Relaxed structures: Hg3ZnTe4

In Hg3ZnTe4, a fraction x of the Zn atoms was replaced by Cd. Every composition used one cell of 16 atoms with 2 of these sites, and the atoms and the lattice relaxed.

Hg3ZnTe4 (Pc), relaxed in BEEF-vdW (VASP):
{"group": "Pc", "cell": {"a": 8.098, "b": 9.36, "c": 8.078, "beta": 109.24}, "sites": [["Hg", "2a", 0.501, 0.132, 0.5023], ["Hg", "2a", 0.9965, 0.378, 0.4983], ["Hg", "2a", 0.9977, 0.1347, 0.9999], ["Te", "2a", 0.1217, 0.1225, 0.3774], ["Te", "2a", 0.1465, 0.3771, 0.8789], ["Te", "2a", 0.6155, 0.3886, 0.3594], ["Te", "2a", 0.6188, 0.1371, 0.8855], ["Zn", "2a", 0.5023, 0.3793, 0.9983]]}

Hg3ZnTe4 (Pc), relaxed in LDA (SIESTA):
{"group": "Pc", "cell": {"a": 7.699, "b": 8.894, "c": 7.698, "beta": 109.35}, "sites": [["Hg", "2a", 0.5015, 0.1295, 0.5003], ["Hg", "2a", 0.9976, 0.3794, 0.5003], ["Hg", "2a", 0.9979, 0.1294, 0.9983], ["Te", "2a", 0.1221, 0.1253, 0.3757], ["Te", "2a", 0.1437, 0.3752, 0.8792], ["Te", "2a", 0.6167, 0.3868, 0.3628], ["Te", "2a", 0.6188, 0.136, 0.8826], ["Zn", "2a", 0.5018, 0.3787, 0.0008]]}

Hg6ZnCdTe8 (P1), relaxed in PBEsol (VASP):
16
Lattice="-3.2335 3.2341 6.4574 3.2317 -3.2318 6.4554 6.4527 6.4534 0.0003" pbc="T T T"
Te 4.831 4.847 1.585
Te 1.689 1.54 1.718
Zn 3.234 -0.005 3.24
Te 1.693 -1.534 4.778
Te 4.767 1.537 4.772
Te 1.609 4.847 4.846
Te 4.838 8.066 4.856
Hg 3.254 -3.185 6.456
Cd 0.042 0.018 6.458
Hg 6.41 -0.026 6.452
Hg 3.2 3.179 6.45
Te 4.843 4.834 8.038
Te 1.535 1.684 8.168
Hg 3.228 -0.003 9.674
Hg 6.456 3.228 9.673
Hg 3.225 6.462 9.682

Hg6ZnCdTe8 (P1), relaxed in BEEF-vdW (VASP):
16
Lattice="-3.3387 3.3384 6.666 3.339 -3.3386 6.6663 6.6702 6.6696 0" pbc="T T T"
Te 4.988 5.008 1.629
Te 1.751 1.582 1.786
Zn 3.339 -0.003 3.359
Te 1.753 -1.574 4.938
Te 4.923 1.584 4.919
Te -1.655 1.661 5.019
Te 1.67 5.013 4.998
Hg 3.367 -3.291 6.668
Cd 0.047 0.017 6.671
Hg 6.612 -0.037 6.66
Hg 3.295 3.275 6.659
Te 5.014 4.993 8.288
Te 1.571 1.74 8.441
Hg 3.337 0.004 9.991
Hg 6.683 3.346 9.986
Hg 3.344 6.682 9.982

Hg6ZnCdTe8 (P1), relaxed in LDA (SIESTA):
16
Lattice="-3.1741 3.1746 6.3436 3.1724 -3.1683 6.3396 6.3345 6.3308 0.0023" pbc="T T T"
Te 4.737 4.753 1.563
Te 1.648 1.518 1.673
Zn 3.159 0.005 3.179
Hg 6.329 3.165 3.173
Te 1.662 -1.521 4.69
Te 4.678 1.512 4.695
Te 1.571 4.752 4.754
Te 4.753 7.9 4.776
Hg 3.194 -3.141 6.341
Cd 0.072 0.027 6.35
Hg 6.302 -0.022 6.334
Hg 3.147 3.139 6.332
Te 4.758 4.759 7.897
Te 1.524 1.672 8.031
Hg 3.158 -0.014 9.499
Hg 6.331 3.171 9.504

Hg3CdTe4 (Pc), relaxed in PBEsol (VASP):
{"group": "Pc", "cell": {"a": 7.971, "b": 9.214, "c": 7.973, "beta": 109.33}, "sites": [["Cd", "2a", 0.5005, 0.375, 0.0003], ["Hg", "2a", 0.0002, 0.3753, 0.4999], ["Hg", "2a", 0.4994, 0.1253, 0.5004], ["Hg", "2a", 0.9996, 0.1252, 0], ["Te", "2a", 0.1247, 0.1249, 0.3748], ["Te", "2a", 0.126, 0.3748, 0.8748], ["Te", "2a", 0.6246, 0.125, 0.8753], ["Te", "2a", 0.6249, 0.3754, 0.3745]]}

Hg3CdTe4 (Pc), relaxed in BEEF-vdW (VASP):
{"group": "Pc", "cell": {"a": 8.236, "b": 9.52, "c": 8.239, "beta": 109.36}, "sites": [["Cd", "2a", 0.5007, 0.3752, 0.0001], ["Hg", "2a", 0.0001, 0.3759, 0.4999], ["Hg", "2a", 0.4996, 0.1259, 0.5003], ["Hg", "2a", 0.9994, 0.1255, 0.0005], ["Te", "2a", 0.1245, 0.1249, 0.3752], ["Te", "2a", 0.1274, 0.3746, 0.8751], ["Te", "2a", 0.6242, 0.1257, 0.8757], ["Te", "2a", 0.6242, 0.3764, 0.3733]]}

Hg3CdTe4 (Pc), relaxed in LDA (SIESTA):
{"group": "Pc", "cell": {"a": 7.827, "b": 9.044, "c": 7.82, "beta": 109.33}, "sites": [["Cd", "2a", 0.5, 0.3764, 0.9994], ["Hg", "2a", 0.0011, 0.3752, 0.5001], ["Hg", "2a", 0.4988, 0.1248, 0.5005], ["Hg", "2a", 0.9997, 0.1251, 0], ["Te", "2a", 0.1246, 0.1247, 0.3748], ["Te", "2a", 0.1255, 0.3747, 0.8749], ["Te", "2a", 0.6248, 0.1253, 0.8754], ["Te", "2a", 0.6257, 0.374, 0.3747]]}
